Relaxed structures: SrCaF4

In SrCaF4, every Sr atom was replaced by Ba or Pb. Each began in the structure of SrCaF4, and the atoms and the lattice relaxed within its symmetry.

SrCaF4 (I41/amd), relaxed in HSE06 (our DFT code):
{"group": "I4_1/amd", "origin": 2, "cell": {"a": 5.652, "c": 11.247}, "sites": [["Ca", "4b", 0, 0.25, 0.375], ["F", "16f", 0.237, 0, 0.5], ["Sr", "4a", 0, 0.25, 0.875]]}

SrCaF4 (I41/amd), relaxed in MS0 (VASP):
{"group": "I4_1/amd", "origin": 2, "cell": {"a": 5.659, "c": 11.255}, "sites": [["Ca", "4b", 0, 0.25, 0.375], ["F", "16f", 0.2365, 0, 0.5], ["Sr", "4a", 0, 0.25, 0.875]]}

SrCaF4 (I41/amd), relaxed in r2SCAN+rVV10+SOC (our DFT code):
{"group": "I4_1/amd", "origin": 2, "cell": {"a": 5.605, "c": 11.143}, "sites": [["Ca", "4b", 0, 0.25, 0.375], ["F", "16f", 0.2361, 0, 0.5], ["Sr", "4a", 0, 0.25, 0.875]]}

SrCaF4 (I41/amd), relaxed in r2SCANh (our DFT code):
{"group": "I4_1/amd", "origin": 2, "cell": {"a": 5.62, "c": 11.176}, "sites": [["Ca", "4b", 0, 0.25, 0.375], ["F", "16f", 0.2363, 0, 0.5], ["Sr", "4a", 0, 0.25, 0.875]]}

SrCaF4 (I41/amd), relaxed in LDA (SIESTA):
{"group": "I4_1/amd", "origin": 2, "cell": {"a": 5.503, "c": 10.932}, "sites": [["Ca", "4b", 0, 0.25, 0.375], ["F", "16f", 0.2355, 0, 0.5], ["Sr", "4a", 0, 0.25, 0.875]]}

BaCaF4 (I41/amd), relaxed in PBEsol (our DFT code):
{"group": "I4_1/amd", "origin": 2, "cell": {"a": 5.837, "c": 11.389}, "sites": [["Ba", "4a", 0, 0.25, 0.875], ["Ca", "4b", 0, 0.25, 0.375], ["F", "16f", 0.2217, 0, 0.5]]}

BaCaF4 (I41/amd), relaxed in r2SCAN (our DFT code):
{"group": "I4_1/amd", "origin": 2, "cell": {"a": 5.881, "c": 11.432}, "sites": [["Ba", "4a", 0, 0.25, 0.875], ["Ca", "4b", 0, 0.25, 0.375], ["F", "16f", 0.2204, 0, 0.5]]}

BaCaF4 (I41/amd), relaxed in r2SCAN+rVV10+SOC (our DFT code):
{"group": "I4_1/amd", "origin": 2, "cell": {"a": 5.856, "c": 11.366}, "sites": [["Ba", "4a", 0, 0.25, 0.875], ["Ca", "4b", 0, 0.25, 0.375], ["F", "16f", 0.2201, 0, 0.5]]}

BaCaF4 (I41/amd), relaxed in r2SCANh (our DFT code):
{"group": "I4_1/amd", "origin": 2, "cell": {"a": 5.873, "c": 11.417}, "sites": [["Ba", "4a", 0, 0.25, 0.875], ["Ca", "4b", 0, 0.25, 0.375], ["F", "16f", 0.2205, 0, 0.5]]}

BaCaF4 (I41/amd), relaxed in LDA (SIESTA):
{"group": "I4_1/amd", "origin": 2, "cell": {"a": 5.746, "c": 11.133}, "sites": [["Ba", "4a", 0, 0.25, 0.875], ["Ca", "4b", 0, 0.25, 0.375], ["F", "16f", 0.2191, 0, 0.5]]}

PbCaF4 (I41/amd), relaxed in PBEsol (our DFT code):
{"group": "I4_1/amd", "origin": 2, "cell": {"a": 5.693, "c": 11.229}, "sites": [["Ca", "4b", 0, 0.25, 0.375], ["F", "16f", 0.2297, 0, 0.5], ["Pb", "4a", 0, 0.25, 0.875]]}

PbCaF4 (I41/amd), relaxed in r2SCAN (our DFT code):
{"group": "I4_1/amd", "origin": 2, "cell": {"a": 5.715, "c": 11.258}, "sites": [["Ca", "4b", 0, 0.25, 0.375], ["F", "16f", 0.2296, 0, 0.5], ["Pb", "4a", 0, 0.25, 0.875]]}

PbCaF4 (I41/amd), relaxed in MS0 (VASP):
{"group": "I4_1/amd", "origin": 2, "cell": {"a": 5.729, "c": 11.312}, "sites": [["Ca", "4b", 0, 0.25, 0.375], ["F", "16f", 0.2306, 0, 0.5], ["Pb", "4a", 0, 0.25, 0.875]]}

PbCaF4 (I41/amd), relaxed in r2SCAN+rVV10+SOC (our DFT code):
{"group": "I4_1/amd", "origin": 2, "cell": {"a": 5.689, "c": 11.196}, "sites": [["Ca", "4b", 0, 0.25, 0.375], ["F", "16f", 0.2293, 0, 0.5], ["Pb", "4a", 0, 0.25, 0.875]]}

PbCaF4 (I41/amd), relaxed in r2SCANh (our DFT code):
{"group": "I4_1/amd", "origin": 2, "cell": {"a": 5.707, "c": 11.243}, "sites": [["Ca", "4b", 0, 0.25, 0.375], ["F", "16f", 0.2297, 0, 0.5], ["Pb", "4a", 0, 0.25, 0.875]]}

PbCaF4 (I41/amd), relaxed in LDA (SIESTA):
{"group": "I4_1/amd", "origin": 2, "cell": {"a": 5.6, "c": 11.002}, "sites": [["Ca", "4b", 0, 0.25, 0.375], ["F", "16f", 0.2276, 0, 0.5], ["Pb", "4a", 0, 0.25, 0.875]]}

BaCaF4 (I41/amd), held on the lattice of SrCaF4, relaxed in HSE06 (our DFT code):
{"group": "I4_1/amd", "origin": 2, "cell": {"a": 5.652, "c": 11.247}, "sites": [["Ba", "4a", 0, 0.25, 0.875], ["Ca", "4b", 0, 0.25, 0.375], ["F", "16f", 0.2205, 0, 0.5]]}

BaCaF4 (I41/amd), held on the lattice of SrCaF4, relaxed in PBEsol (our DFT code):
{"group": "I4_1/amd", "origin": 2, "cell": {"a": 5.602, "c": 11.146}, "sites": [["Ba", "4a", 0, 0.25, 0.875], ["Ca", "4b", 0, 0.25, 0.375], ["F", "16f", 0.2201, 0, 0.5]]}

BaCaF4 (I41/amd), held on the lattice of SrCaF4, relaxed in r2SCAN (our DFT code):
{"group": "I4_1/amd", "origin": 2, "cell": {"a": 5.629, "c": 11.193}, "sites": [["Ba", "4a", 0, 0.25, 0.875], ["Ca", "4b", 0, 0.25, 0.375], ["F", "16f", 0.219, 0, 0.5]]}

BaCaF4 (I41/amd), held on the lattice of SrCaF4, relaxed in r2SCAN+rVV10+SOC (our DFT code):
{"group": "I4_1/amd", "origin": 2, "cell": {"a": 5.606, "c": 11.144}, "sites": [["Ba", "4a", 0, 0.25, 0.875], ["Ca", "4b", 0, 0.25, 0.375], ["F", "16f", 0.2188, 0, 0.5]]}

BaCaF4 (I41/amd), held on the lattice of SrCaF4, relaxed in r2SCANh (our DFT code):
{"group": "I4_1/amd", "origin": 2, "cell": {"a": 5.62, "c": 11.176}, "sites": [["Ba", "4a", 0, 0.25, 0.875], ["Ca", "4b", 0, 0.25, 0.375], ["F", "16f", 0.219, 0, 0.5]]}

BaCaF4 (I41/amd), held on the lattice of SrCaF4, relaxed in LDA (SIESTA):
{"group": "I4_1/amd", "origin": 2, "cell": {"a": 5.503, "c": 10.932}, "sites": [["Ba", "4a", 0, 0.25, 0.875], ["Ca", "4b", 0, 0.25, 0.375], ["F", "16f", 0.2178, 0, 0.5]]}
